MgPtSi (Pnma)

The starting structure is a calculated one from the Materials Cloud three-dimensional crystals database, as copied in the data set Massive Atomic Diversity.

How was it computed?
r2SCAN: meta-GGA DFT (VASP), gave the structure
MACE-MPA-0: machine-learned potential, relaxed for itself
TM: meta-GGA DFT (VASP), relaxed for itself

Computing times, on virtual CPUs of a shared Intel Xeon server
Method | k-points | One run
r2SCAN (VASP) | 5×7×4 | not given
r2SCAN (GPAW) | 5×7×4 | 12 min on 8 CPUs
MS2 (VASP) | 5×7×4 | not given
TM (VASP) | 5×7×4 | not given
MACE-MPA-0 | n/a | under 1 s on 1 CPU
One run is the wall time to compute the 12-atom cell from scratch, at fixed geometry with those k-points, plus any analysis of its bands, orbitals and charges, which differs between methods.

TM is Tao and Mo's meta-GGA, which comes from an expansion of the density matrix. The density of states is a broadened average over interpolated bands, and can be 20% or more from the value at the Fermi level itself.

Where are the atoms?
The crystal is orthorhombic (Pnma). Its primitive cell in POSCAR format:
MgPtSi
1.0
6.519 0 0
0 4.0663 0
0 0 7.2236
Mg Si Pt
4 4 4
Direct
0.5075 0.25 0.6815
0.4925 0.75 0.3185
0.9925 0.75 0.1815
0.0075 0.25 0.8185
0.7982 0.25 0.3804
0.2018 0.75 0.6196
0.7018 0.75 0.8804
0.2982 0.25 0.1196
0.6749 0.25 0.0663
0.3251 0.75 0.9337
0.8251 0.75 0.5663
0.1749 0.25 0.4337

What is known of its stability?
At 0 K, MACE-MPA-0 finds no imaginary vibration in a supercell of 48 atoms.

What does the calculation predict?
Property | Method and value
Formation energy (eV/atom) | r2SCAN gives −0.780, MACE-MPA-0 gives −0.736, TM gives −0.704
Volume per atom (Å³) | r2SCAN gives 15.96, MACE-MPA-0 gives 16.22, TM gives 15.68
Bulk modulus (GPa) | MACE-MPA-0 gives 118
Density of states within 0.4 eV of E_F (states/eV per atom) | r2SCAN gives 0.28, TM gives 0.30

It has no band gap in r2SCAN, and the states at the Fermi level are mainly Pt d and Si p.